Relaxed structures: Ca4GeTe2S3

A uniaxial stress strained Ca4GeTe2S3 along [100]. Positive strain is tensile. Indices refer to the conventional cell of the ordered crystal (C2). On the tetragonal axes of the simpler crystal in which S and Te aren't told apart, [100] is of the type <110>. The atoms and the rest of the lattice relaxed, so that the only stress is the imposed one.

Ca4GeTe2S3 (C2), -0.8% uniaxial strain along [100], relaxed in HSE06 (VASP):
{"group": "C2", "cell": {"a": 13.143, "b": 6.067, "c": 9.338, "beta": 134.38}, "sites": [["Ca", "4c", 0.0868, 0.9967, 0.3993], ["Ca", "4c", 0.2227, 0.5013, 0.8329], ["Ge", "2a", 0, 0.5478, 0], ["S", "2a", 0, 0.9426, 0], ["S", "4c", 0.2052, 0.0042, 0.8045], ["Te", "4c", 0.098, 0.4979, 0.3971]]}

Ca4GeTe2S3 (C2), -0.8% uniaxial strain along [100], relaxed in PBEsol (Quantum ESPRESSO):
{"group": "C2", "cell": {"a": 12.942, "b": 5.981, "c": 9.201, "beta": 134.28}, "sites": [["Ca", "4c", 0.0852, 0.996, 0.3958], ["Ca", "4c", 0.2229, 0.5016, 0.8328], ["Ge", "2a", 0, 0.5434, 0], ["S", "2a", 0, 0.9505, 0], ["S", "4c", 0.2069, 0.0038, 0.8046], ["Te", "4c", 0.0983, 0.4969, 0.3972]]}

Ca4GeTe2S3 (C2), -0.8% uniaxial strain along [100], relaxed in r2SCAN (VASP):
{"group": "C2", "cell": {"a": 13.162, "b": 6.068, "c": 9.342, "beta": 134.4}, "sites": [["Ca", "4c", 0.0869, 0.9963, 0.3987], ["Ca", "4c", 0.2224, 0.5012, 0.8324], ["Ge", "2a", 0, 0.549, 0], ["S", "2a", 0, 0.9443, 0], ["S", "4c", 0.2046, 0.0038, 0.804], ["Te", "4c", 0.098, 0.4974, 0.397]]}

Ca4GeTe2S3 (C2), -1.6% uniaxial strain along [100], relaxed in HSE06 (VASP):
{"group": "C2", "cell": {"a": 13.037, "b": 6.072, "c": 9.3, "beta": 133.98}, "sites": [["Ca", "4c", 0.0863, 0.9967, 0.3983], ["Ca", "4c", 0.2227, 0.5017, 0.8329], ["Ge", "2a", 0, 0.5471, 0], ["S", "2a", 0, 0.9423, 0], ["S", "4c", 0.2055, 0.0043, 0.8046], ["Te", "4c", 0.0981, 0.4979, 0.3971]]}

Ca4GeTe2S3 (C2), -1.6% uniaxial strain along [100], relaxed in PBEsol (Quantum ESPRESSO):
{"group": "C2", "cell": {"a": 12.838, "b": 5.985, "c": 9.162, "beta": 133.85}, "sites": [["Ca", "4c", 0.0848, 0.996, 0.3949], ["Ca", "4c", 0.2228, 0.5019, 0.8328], ["Ge", "2a", 0, 0.5428, 0], ["S", "2a", 0, 0.9502, 0], ["S", "4c", 0.2071, 0.0039, 0.8045], ["Te", "4c", 0.0984, 0.497, 0.3973]]}

Ca4GeTe2S3 (C2), -1.6% uniaxial strain along [100], relaxed in r2SCAN (VASP):
{"group": "C2", "cell": {"a": 13.056, "b": 6.072, "c": 9.303, "beta": 134.0}, "sites": [["Ca", "4c", 0.0864, 0.9963, 0.3976], ["Ca", "4c", 0.2223, 0.5016, 0.8324], ["Ge", "2a", 0, 0.5482, 0], ["S", "2a", 0, 0.944, 0], ["S", "4c", 0.205, 0.0038, 0.8041], ["Te", "4c", 0.0981, 0.4974, 0.397]]}

Ca4GeTe2S3 (C2), -2.4% uniaxial strain along [100], relaxed in HSE06 (VASP):
{"group": "C2", "cell": {"a": 12.931, "b": 6.076, "c": 9.261, "beta": 133.57}, "sites": [["Ca", "4c", 0.0859, 0.9968, 0.3972], ["Ca", "4c", 0.2226, 0.5022, 0.8329], ["Ge", "2a", 0, 0.5463, 0], ["S", "2a", 0, 0.9419, 0], ["S", "4c", 0.2058, 0.0044, 0.8046], ["Te", "4c", 0.0982, 0.4979, 0.3972]]}

Ca4GeTe2S3 (C2), -2.4% uniaxial strain along [100], relaxed in PBEsol (Quantum ESPRESSO):
{"group": "C2", "cell": {"a": 12.734, "b": 5.989, "c": 9.123, "beta": 133.41}, "sites": [["Ca", "4c", 0.0844, 0.9961, 0.3939], ["Ca", "4c", 0.2227, 0.5023, 0.8328], ["Ge", "2a", 0, 0.5421, 0], ["S", "2a", 0, 0.9498, 0], ["S", "4c", 0.2073, 0.004, 0.8044], ["Te", "4c", 0.0985, 0.497, 0.3974]]}

Ca4GeTe2S3 (C2), -2.4% uniaxial strain along [100], relaxed in r2SCAN (VASP):
{"group": "C2", "cell": {"a": 12.949, "b": 6.076, "c": 9.264, "beta": 133.58}, "sites": [["Ca", "4c", 0.086, 0.9964, 0.3966], ["Ca", "4c", 0.2223, 0.5021, 0.8324], ["Ge", "2a", 0, 0.5475, 0], ["S", "2a", 0, 0.9436, 0], ["S", "4c", 0.2053, 0.0039, 0.8042], ["Te", "4c", 0.0982, 0.4974, 0.397]]}

Ca4GeTe2S3 (C2), -2.4% uniaxial strain along [100], other dimensions held, relaxed in HSE06 (VASP):
{"group": "C2", "cell": {"a": 12.931, "b": 6.063, "c": 9.266, "beta": 134.08}, "sites": [["Ca", "4c", 0.0859, 0.9966, 0.3974], ["Ca", "4c", 0.2227, 0.503, 0.8328], ["Ge", "2a", 0, 0.5453, 0], ["S", "2a", 0, 0.9422, 0], ["S", "4c", 0.2063, 0.0042, 0.8048], ["Te", "4c", 0.0982, 0.4977, 0.3972]]}

Ca4GeTe2S3 (C2), -2.4% uniaxial strain along [100], other dimensions held, relaxed in PBEsol (Quantum ESPRESSO):
{"group": "C2", "cell": {"a": 12.734, "b": 5.977, "c": 9.131, "beta": 134.01}, "sites": [["Ca", "4c", 0.0843, 0.996, 0.3942], ["Ca", "4c", 0.2227, 0.5031, 0.8327], ["Ge", "2a", 0, 0.541, 0], ["S", "2a", 0, 0.95, 0], ["S", "4c", 0.2078, 0.0039, 0.8047], ["Te", "4c", 0.0986, 0.4968, 0.3975]]}

Ca4GeTe2S3 (C2), -2.4% uniaxial strain along [100], other dimensions held, relaxed in r2SCAN (VASP):
{"group": "C2", "cell": {"a": 12.949, "b": 6.063, "c": 9.269, "beta": 134.09}, "sites": [["Ca", "4c", 0.086, 0.9963, 0.3969], ["Ca", "4c", 0.2224, 0.5027, 0.8323], ["Ge", "2a", 0, 0.5465, 0], ["S", "2a", 0, 0.944, 0], ["S", "4c", 0.2059, 0.0038, 0.8044], ["Te", "4c", 0.0982, 0.4972, 0.3971]]}
